Ni6SnSb (P-3m1)

Ni6SnSb was derived from Ni3Sn (P63/mmc) by making a 2 + 2 superlattice of Sn and Sb (0001) planes.

How was it computed?
Structure relaxed by r2SCAN in the program VASP. Relaxed separately: PBEsol (VASP) and the machine-learned potential PET-OMat-S.

Computing times, on virtual CPUs of a shared Intel Xeon server
Method | k-points | One run
r2SCAN (VASP) | 7×7×4 | not given
PBEsol (VASP) | 7×7×4 | not given
r2SCAN-L (VASP) | 7×7×4 | not given
PET-OMat-S | n/a | under 1 s on 1 CPU
PBEsol+DMFT (w2dynamics) | 8×8×4 | 22 min on 8 CPUs
One run is the wall time to compute the 16-atom cell from scratch, at fixed geometry with those k-points, plus any analysis of its bands, orbitals and charges, which differs between methods. DMFT's k-points and times are for primitive cells, which can have fewer atoms, and one run covers its bands and all the iterations of its loop.

The properties listed below are for a state with no moment on Ni. The density of states is a broadened average over interpolated bands, and can be 20% or more from the value at the Fermi level itself. The k-mesh alone can make changes of about 3% in the density of states, so its trend here is hardly resolved.

Where are the atoms?
{"space_group": "P-3m1 (No. 164)", "abc_angstrom": [5.239, 5.239, 8.455], "angles": [90, 90, 120], "sites": [["Ni", "6i", 0.1619, 0.3238, 0.376], ["Ni", "6i", 0.3203, 0.1602, 0.1261], ["Sb", "2d", 0.6667, 0.3333, 0.3725], ["Sn", "2d", 0.3333, 0.6667, 0.1227]]}

What does the calculation predict?
Property | r2SCAN | PBEsol | PET-OMat-S
Formation energy (eV/atom) | −0.127 | −0.213 | −0.157
Volume per atom (Å³) | 12.56 | 12.42 | 12.89
Bulk modulus (GPa) | n/a | n/a | 168
Density of states within 0.4 eV of E_F (states/eV per atom) | 0.75 | 0.78 | n/a

It has no band gap in r2SCAN, and the states at the Fermi level are mainly Ni d. Dynamical mean-field theory (PBEsol+DMFT in w2dynamics; U = 8.5 eV and J = 0.93 eV on Ni d; a static U of 2 eV on Sb p) describes the paramagnet at 600 K. Such results depend on U and J, and some true Mott insulators stay metals. The paramagnet is a Fermi liquid. It has a mass enhancement of 1.5 and no large unscreened d moment.

What is known of its stability?
At 0 K, PET-OMat-S finds no imaginary vibration in a supercell of 64 atoms.